Relaxed structures: MgZnO2

Biaxial strain was applied to MgZnO2 in the (0001) plane. Positive strain is tensile. Indices refer to the conventional cell of the ordered crystal (R3m). On the cubic axes of the simpler crystal in which Mg and Zn aren't told apart, (0001) is of the type {111}. The atoms and the rest of the lattice relaxed, so that the only stress is the imposed one.

MgZnO2 (R3m), +0.5% biaxial strain in the (0001) plane, relaxed in PBE (VASP):
{"group": "R3m", "cell": {"a": 3.287, "c": 15.853}, "sites": [["Mg", "3a", 0, 0, 0.0016], ["O", "3a", 0, 0, 0.3731], ["O", "3a", 0, 0, 0.8759], ["Zn", "3a", 0, 0, 0.4994]]}

MgZnO2 (R3m), +1.5% biaxial strain in the (0001) plane, relaxed in PBE (VASP):
{"group": "R3m", "cell": {"a": 3.32, "c": 15.746}, "sites": [["Mg", "3a", 0, 0, 0.0021], ["O", "3a", 0, 0, 0.3726], ["O", "3a", 0, 0, 0.8753], ["Zn", "3a", 0, 0, 0.5]]}

MgZnO2 (R3m), +1.5% biaxial strain in the (0001) plane, other dimensions held, relaxed in PBE (VASP):
{"group": "R3m", "cell": {"a": 3.32, "c": 15.907}, "sites": [["Mg", "3a", 0, 0, 0.0018], ["O", "3a", 0, 0, 0.373], ["O", "3a", 0, 0, 0.8756], ["Zn", "3a", 0, 0, 0.4996]]}
